Tetragonal KGaO2 from first principles

KGaO2 was derived from TlGaO2 (P4mm; itself made from PbO by substitution) by replacing Tl by K.

Method
The geometry is from rev-vdW-DF2 (VASP, 520 eV cutoff) under symmetry constraints.

Computing times, on virtual CPUs of a shared server
Method | k-points | One run
rev-vdW-DF2 (VASP) | 9×9×7 | 70 s on 1 CPU
One run is the wall time to compute the 4-atom cell from scratch, at fixed geometry with those k-points, plus any analysis of its bands, orbitals and charges, which differs between methods.

The cell's proportions changed by 29% as it relaxed. A machine-learned potential finds that this structure, once disturbed, distorts and gains at least 262 meV per atom. The density of states is a broadened average over interpolated bands, and can be 20% or more from the value at the Fermi level itself. The Fermi velocity is from interpolated bands, which at times puts it 10 to 20% too low.

Structure
Tetragonal, P4/mmm (No. 123), with a = 3.848 Å, c = 4.012 Å
O 2e (0, 1/2, 1/2)
Ga 1b (0, 0, 1/2)
K 1c (1/2, 1/2, 0)

Properties
Property | rev-vdW-DF2
Formation energy (eV/atom) | −1.493
Volume per atom (Å³) | 14.85
Density of states at E_F (states/eV per atom) | 0.16
Mean Fermi velocity (10⁵ m/s) | 3.0

It has no band gap in rev-vdW-DF2, and the states at the Fermi level are mainly O p.